Tetragonal Co2MnAl4 from first principles

Co2MnAl4 was derived from Co2PtNi4 (Imm2; itself made from Ni by substitution) by replacing Ni by Al, then replacing Pt by Mn.

r2SCAN: meta-GGA DFT (our DFT code), gave the structure
HSE06: hybrid DFT (our DFT code), relaxed for itself
PBEsol: plane-wave DFT (our DFT code), relaxed for itself
MACE-MPA-0: machine-learned potential, relaxed for itself

Computing times, on virtual CPUs of a shared AMD EPYC server
Method | k-points | One run
r2SCAN (our DFT code) | 12×12×12 | 2.1 min on 1 CPU
PBEsol (our DFT code) | 12×12×12 | 1.8 min on 1 CPU
r2SCAN+rVV10 (our DFT code) | 12×12×12 | 2.8 min on 2 CPUs
OFR2 (VASP) | 12×12×12 | not given
HSE06 (our DFT code) | 10×10×10 | 96 s on 8 CPUs
HSE03 (our DFT code) | 10×10×10 | 80 s on 8 CPUs
MACE-MPA-0 | n/a | under 1 s on 1 CPU
One run is the wall time to compute the 7-atom cell from scratch, at fixed geometry with those k-points, plus any analysis of its bands, orbitals and charges, which differs between methods.

The cell's proportions changed by 70% as it relaxed. The properties listed below are for a state without spin. A further run found that under PBEsol a magnetic state lies lower, so the missing moment comes from the set-up and isn't that functional's prediction. Bulk Co2MnAl4 was computed without spin, since parallel spins gain little or nothing in it. At its relaxed geometry under PBEsol, an antiparallel start keeps its moments and ends about 30 meV per magnetic atom lower, so the moment, gap and stability given are not the ground state's. The formation energy's elemental references include antiferromagnetic fcc Mn. HSE06 tends to make a metal's bands too wide and its moments too large, so a GGA is often nearer to measurement. The density of states is a broadened average over interpolated bands, and can be 20% or more from the value at the Fermi level itself.

The crystal is tetragonal (I4mm). Its primitive cell in extended XYZ format, in Å:
7
Lattice="-2.7069 0 0 0 2.7069 0 1.3534 -1.3534 -12.0465" pbc="T T T"
Co -1.353 1.353 -8.947
Co -1.353 1.353 -1.448
Al -1.353 1.353 -12.01
Al 0 0 -7.321
Al -1.353 1.353 -5.16
Al 0 0 -2.953
Mn 0 0 -10.346

At 0 K, PBEsol finds no imaginary vibration at the zone centre.

Property | r2SCAN | HSE06 | PBEsol | MACE-MPA-0
Formation energy (eV/atom) | −0.124 | 0.217 | −0.258 | −0.278
Volume per atom (Å³) | 12.61 | 12.70 | 12.62 | 13.25
Bulk modulus (GPa) | 150 | n/a | 143 | 95
Density of states at E_F (states/eV per atom) | 0.61 | 0.41 | 0.65 | n/a
Shear modulus (GPa) | 77 | n/a | 69 | 40
Debye temperature from elasticity (K) | 543 | n/a | 516 | 398
Highest phonon at Γ (cm⁻¹) | n/a | n/a | 393 | 324

It has no band gap in r2SCAN, and the states at the Fermi level are mainly Mn d and Co d. It has none in HSE06 or HSE03 either.